Crystal record: FePtPd3Ni3 (Pmm2)

The starting structure is that of Ni3Fe (Pm-3m), with 1/2 of the Ni replaced by Pd and 1/2 of the Fe replaced by Pt in one ordered arrangement.

Method
VASP relaxed the cell in r2SCAN, with PBE PAW potentials (Fe, Ni, Pd, Pt), a 500 eV cutoff, Gaussian smearing of 0.1 eV. A copy was also relaxed with PBEsol (Quantum ESPRESSO) and the machine-learned potential SevenNet-0.

Computing times, on virtual CPUs of a shared Intel Xeon server
Method | k-points | One run
r2SCAN (VASP) | 10×10×5 | not given
r2SCAN (GPAW) | 10×10×5 | 22 min on 8 CPUs
PBEsol (Quantum ESPRESSO) | 10×10×5 | not given
SevenNet-0 | n/a | under 1 s on 1 CPU
PBEsol+DMFT (w2dynamics) | 10×10×6 | not given
One run is the wall time to compute the 8-atom cell from scratch, at fixed geometry with those k-points, plus any analysis of its bands, orbitals and charges, which differs between methods. DMFT's k-points and times are for primitive cells, which can have fewer atoms, and one run covers its bands and all the iterations of its loop.

The density of states is a broadened average over interpolated bands, and can be 20% or more from the value at the Fermi level itself. The spins were started parallel, and another order may lie lower.

Properties
Property | Method and value
Formation energy (eV/atom) | r2SCAN gives −0.068, PBEsol gives −0.030, SevenNet-0 gives 0.002
Spin moment per atom (μB) | r2SCAN gives 0.87, PBEsol gives 0.80
Volume per atom (Å³) | r2SCAN gives 13.17, PBEsol gives 12.84, SevenNet-0 gives 13.42
Bulk modulus (GPa) | SevenNet-0 gives 192
Density of states at E_F (states/eV per atom) | r2SCAN gives 0.95, PBEsol gives 1.22

It has no band gap in r2SCAN, and the states at the Fermi level are mainly Ni d and Pd d. Dynamical mean-field theory (PBEsol+DMFT in w2dynamics; U = 6.6 eV and J = 0.82 eV on Fe d; U = 8.5 eV and J = 0.93 eV on Ni d; U = 5.1 eV and J = 0.7 eV on Pd d) describes the paramagnet at 600 K. Such results depend on U and J. The paramagnet is a metal whose carriers scatter off the localised d electrons of Fe, so no mass enhancement is given. It has unscreened d moments of up to 2.9 μB.

Stability
At 0 K, SevenNet-0 finds no imaginary vibration in a supercell of 32 atoms.

Structure
{"space_group": "Pmm2 (No. 25)", "abc_angstrom": [3.717, 3.803, 7.451], "angles": [90, 90, 90], "sites": [["Fe", "1a", 0, 0, 0.0077], ["Ni", "1d", 0.5, 0.5, 0.0051], ["Ni", "1c", 0.5, 0, 0.239], ["Ni", "1d", 0.5, 0.5, 0.4937], ["Pd", "1b", 0, 0.5, 0.2386], ["Pd", "1b", 0, 0.5, 0.7607], ["Pd", "1c", 0.5, 0, 0.7634], ["Pt", "1a", 0, 0, 0.4918]]}